Relaxed structures: VSn

In VSn, every V atom was replaced by Ti, Ta or W. Each began in the structure of VSn, and the atoms and the lattice relaxed within its symmetry.

VSn (I4/mmm), relaxed in PBEsol (our DFT code):
{"group": "I4/mmm", "cell": {"a": 3.167, "c": 14.846}, "sites": [["Sn", "4e", 0, 0, 0.404], ["V", "4e", 0, 0, 0.2119]]}

VSn (I4/mmm), relaxed in SG4 (VASP):
{"group": "I4/mmm", "cell": {"a": 3.167, "c": 14.848}, "sites": [["Sn", "4e", 0, 0, 0.4043], ["V", "4e", 0, 0, 0.2117]]}

VSn (I4/mmm), relaxed in HSE06 (our DFT code):
{"group": "I4/mmm", "cell": {"a": 3.166, "c": 14.911}, "sites": [["Sn", "4e", 0, 0, 0.4045], ["V", "4e", 0, 0, 0.2123]]}

VSn (I4/mmm), relaxed in HISS (our DFT code):
{"group": "I4/mmm", "cell": {"a": 3.164, "c": 14.755}, "sites": [["Sn", "4e", 0, 0, 0.404], ["V", "4e", 0, 0, 0.2111]]}

VSn (I4/mmm), relaxed in rev-vdW-DF2 (CP2K):
{"group": "I4/mmm", "cell": {"a": 3.212, "c": 15.201}, "sites": [["Sn", "4e", 0, 0, 0.404], ["V", "4e", 0, 0, 0.2127]]}

TiSn (I4/mmm), unstable to distortion according to a learned potential, relaxed in PBEsol (our DFT code):
{"group": "I4/mmm", "cell": {"a": 3.338, "c": 15.106}, "sites": [["Sn", "4e", 0, 0, 0.4043], ["Ti", "4e", 0, 0, 0.2023]]}

TiSn (I4/mmm), unstable to distortion according to a learned potential, relaxed in SG4 (VASP):
{"group": "I4/mmm", "cell": {"a": 3.332, "c": 15.139}, "sites": [["Sn", "4e", 0, 0, 0.405], ["Ti", "4e", 0, 0, 0.2021]]}

TiSn (I4/mmm), unstable to distortion according to a learned potential, relaxed in LDA (VASP):
{"group": "I4/mmm", "cell": {"a": 3.311, "c": 14.924}, "sites": [["Sn", "4e", 0, 0, 0.4039], ["Ti", "4e", 0, 0, 0.2028]]}

TiSn (I4/mmm), unstable to distortion according to a learned potential, relaxed in HSE06 (our DFT code):
{"group": "I4/mmm", "cell": {"a": 3.337, "c": 15.281}, "sites": [["Sn", "4e", 0, 0, 0.4057], ["Ti", "4e", 0, 0, 0.2015]]}

TiSn (I4/mmm), unstable to distortion according to a learned potential, relaxed in HISS (our DFT code):
{"group": "I4/mmm", "cell": {"a": 3.316, "c": 15.289}, "sites": [["Sn", "4e", 0, 0, 0.4064], ["Ti", "4e", 0, 0, 0.2008]]}

TiSn (I4/mmm), unstable to distortion according to a learned potential, relaxed in rev-vdW-DF2 (CP2K):
{"group": "I4/mmm", "cell": {"a": 3.388, "c": 15.454}, "sites": [["Sn", "4e", 0, 0, 0.4041], ["Ti", "4e", 0, 0, 0.203]]}

TaSn (I4/mmm), relaxed in PBEsol (our DFT code):
{"group": "I4/mmm", "cell": {"a": 3.419, "c": 15.094}, "sites": [["Sn", "4e", 0, 0, 0.4047], ["Ta", "4e", 0, 0, 0.2037]]}

TaSn (I4/mmm), relaxed in SG4 (VASP):
{"group": "I4/mmm", "cell": {"a": 3.417, "c": 15.085}, "sites": [["Sn", "4e", 0, 0, 0.4051], ["Ta", "4e", 0, 0, 0.2036]]}

TaSn (I4/mmm), relaxed in LDA (VASP):
{"group": "I4/mmm", "cell": {"a": 3.399, "c": 14.948}, "sites": [["Sn", "4e", 0, 0, 0.4047], ["Ta", "4e", 0, 0, 0.2034]]}

TaSn (I4/mmm), relaxed in HSE06 (our DFT code):
{"group": "I4/mmm", "cell": {"a": 3.443, "c": 15.055}, "sites": [["Sn", "4e", 0, 0, 0.4038], ["Ta", "4e", 0, 0, 0.2022]]}

TaSn (I4/mmm), relaxed in HISS (our DFT code):
{"group": "I4/mmm", "cell": {"a": 3.436, "c": 14.972}, "sites": [["Sn", "4e", 0, 0, 0.4037], ["Ta", "4e", 0, 0, 0.2015]]}

TaSn (I4/mmm), relaxed in rev-vdW-DF2 (CP2K):
{"group": "I4/mmm", "cell": {"a": 3.451, "c": 15.687}, "sites": [["Sn", "4e", 0, 0, 0.4051], ["Ta", "4e", 0, 0, 0.2066]]}

WSn (I4/mmm), relaxed in PBEsol (our DFT code):
{"group": "I4/mmm", "cell": {"a": 3.198, "c": 15.844}, "sites": [["Sn", "4e", 0, 0, 0.4086], ["W", "4e", 0, 0, 0.2057]]}

WSn (I4/mmm), relaxed in SG4 (VASP):
{"group": "I4/mmm", "cell": {"a": 3.196, "c": 15.825}, "sites": [["Sn", "4e", 0, 0, 0.4089], ["W", "4e", 0, 0, 0.2055]]}

WSn (I4/mmm), relaxed in LDA (VASP):
{"group": "I4/mmm", "cell": {"a": 3.182, "c": 15.721}, "sites": [["Sn", "4e", 0, 0, 0.4088], ["W", "4e", 0, 0, 0.2054]]}

WSn (I4/mmm), relaxed in r2SCAN (our DFT code):
{"group": "I4/mmm", "cell": {"a": 3.22, "c": 15.865}, "sites": [["Sn", "4e", 0, 0, 0.4081], ["W", "4e", 0, 0, 0.2058]]}

WSn (I4/mmm), relaxed in HSE06 (our DFT code):
{"group": "I4/mmm", "cell": {"a": 3.21, "c": 15.808}, "sites": [["Sn", "4e", 0, 0, 0.4084], ["W", "4e", 0, 0, 0.2059]]}

WSn (I4/mmm), relaxed in HISS (our DFT code):
{"group": "I4/mmm", "cell": {"a": 3.202, "c": 15.667}, "sites": [["Sn", "4e", 0, 0, 0.4085], ["W", "4e", 0, 0, 0.2055]]}

WSn (I4/mmm), relaxed in rev-vdW-DF2 (CP2K):
{"group": "I4/mmm", "cell": {"a": 3.237, "c": 16.316}, "sites": [["Sn", "4e", 0, 0, 0.4079], ["W", "4e", 0, 0, 0.2076]]}

TaSn (I4/mmm), held on the lattice of VSn, relaxed in PBEsol (our DFT code):
{"group": "I4/mmm", "cell": {"a": 3.167, "c": 14.846}, "sites": [["Sn", "4e", 0, 0, 0.411], ["Ta", "4e", 0, 0, 0.2011]]}

TaSn (I4/mmm), held on the lattice of VSn, relaxed in SG4 (VASP):
{"group": "I4/mmm", "cell": {"a": 3.167, "c": 14.848}, "sites": [["Sn", "4e", 0, 0, 0.4112], ["Ta", "4e", 0, 0, 0.201]]}

TaSn (I4/mmm), held on the lattice of VSn, relaxed in LDA (VASP):
{"group": "I4/mmm", "cell": {"a": 3.14, "c": 14.715}, "sites": [["Sn", "4e", 0, 0, 0.4112], ["Ta", "4e", 0, 0, 0.201]]}

TaSn (I4/mmm), held on the lattice of VSn, relaxed in HSE06 (our DFT code):
{"group": "I4/mmm", "cell": {"a": 3.167, "c": 14.912}, "sites": [["Sn", "4e", 0, 0, 0.4111], ["Ta", "4e", 0, 0, 0.2007]]}

TaSn (I4/mmm), held on the lattice of VSn, relaxed in HISS (our DFT code):
{"group": "I4/mmm", "cell": {"a": 3.164, "c": 14.752}, "sites": [["Sn", "4e", 0, 0, 0.4107], ["Ta", "4e", 0, 0, 0.2003]]}

TaSn (I4/mmm), held on the lattice of VSn, relaxed in rev-vdW-DF2 (CP2K):
{"group": "I4/mmm", "cell": {"a": 3.213, "c": 15.198}, "sites": [["Sn", "4e", 0, 0, 0.4112], ["Ta", "4e", 0, 0, 0.2024]]}
